Trigonal Al5NP2As2 from first principles

Al5NP2As2 was modelled from Ga5NP2As2 (R3m; itself made from GaAs by substitution) by replacing Ga by Al.

Structure relaxed by PBE in the program VASP. Relaxed separately: the machine-learned potential PET-OMAD-S.

Computing times, on virtual CPUs of a shared server
Method | k-points | One run
PBE (VASP) | 7×7×7 | 3.3 min on 1 CPU
PET-OMAD-S | n/a | under 1 s on 1 CPU
One run is the wall time to compute the 10-atom cell from scratch, at fixed geometry with those k-points, plus any analysis of its bands, orbitals and charges, which differs between methods.

A machine-learned potential finds that this structure, once disturbed, distorts and gains at least 68 meV per atom. The formation energy's elemental references include orthorhombic P.

data_Al5NP2As2
_symmetry_space_group_name_H-M 'R3m'
_symmetry_Int_Tables_number 160
_cell_length_a 3.816
_cell_length_b 3.816
_cell_length_c 46.858
_cell_angle_alpha 90
_cell_angle_beta 90
_cell_angle_gamma 120
loop_
_atom_site_label
_atom_site_fract_x
_atom_site_fract_y
_atom_site_fract_z
N1 0 0 0.05
P1 0 0 0.4439
P2 0 0 0.2517
Al1 0 0 0.0096
Al2 0 0 0.3934
Al3 0 0 0.7948
Al4 0 0 0.201
Al5 0 0 0.6028
As1 0 0 0.8474
As2 0 0 0.6553

Property | PBE | PET-OMAD-S
Formation energy (eV/atom) | −0.488 | −0.466
Volume per atom (Å³) | 19.70 | 19.22
Bulk modulus (GPa) | n/a | 85

It has no band gap in PBE.

At 0 K, PET-OMAD-S finds it unstable, with imaginary vibration in a supercell of 40 atoms (down to 106i cm⁻¹).